Crystal record: Ba3MoS6 (C2/m)

This crystal was modelled from Ba3MoO6 (C2/m) by replacing O by S.

PBEsol: plane-wave DFT (our DFT code), gave the structure
HSE06: hybrid DFT (our DFT code), at the PBEsol geometry
r2SCAN50+SOC: hybrid DFT (our DFT code), at the PBEsol geometry
r2SCAN: meta-GGA DFT (VASP), relaxed for itself

Computing times, on virtual CPUs of a shared AMD EPYC server
Method | k-points | One run
PBEsol (our DFT code) | 6×6×5 | 69 s on 1 CPU
r2SCAN (VASP) | 6×6×5 | not given
MGGAC (VASP) | 6×6×5 | not given
HSE06 (our DFT code) | 3×3×3 | 68 s on 1 CPU
r2SCAN50+SOC (our DFT code) | 3×3×3 | 7 min on 4 CPUs
One run is the wall time to compute the 10-atom cell from scratch, at fixed geometry with those k-points, plus any analysis of its bands, orbitals and charges, which differs between methods.

A machine-learned potential finds that this structure, once disturbed, distorts and gains at least 78 meV per atom. The formation energy's elemental references include the S8 molecule. r2SCAN50 is a global hybrid on r2SCAN. r2SCAN50 typically makes a semiconductor's gap 2.2 eV too wide.

Property | Method and value
Band gap (eV) | PBEsol gives 0.00, HSE06 gives 0.61, r2SCAN50+SOC gives 2.63, r2SCAN gives 0.22
Formation energy (eV/atom) | PBEsol gives −1.342, r2SCAN gives −1.523
Volume per atom (Å³) | PBEsol gives 26.84, r2SCAN gives 28.26
Highest TO phonon at Γ (cm⁻¹) | PBEsol gives 390

It has no band gap in PBEsol.

At 0 K, PBEsol finds it unstable against strain.

{"space_group": "C2/m (No. 12)", "abc_angstrom": [11.867, 6.902, 7.601], "angles": [90, 120.42, 90], "sites": [["S", "4i", 0.2905, 0, 0.1925], ["S", "8j", 0.0699, 0.2603, 0.3523], ["Mo", "2d", 0, 0.5, 0.5], ["Ba", "2a", 0, 0, 0], ["Ba", "4i", 0.2291, 0, 0.7214]]}

Mo has 6 S at 2.37 to 2.40 Å.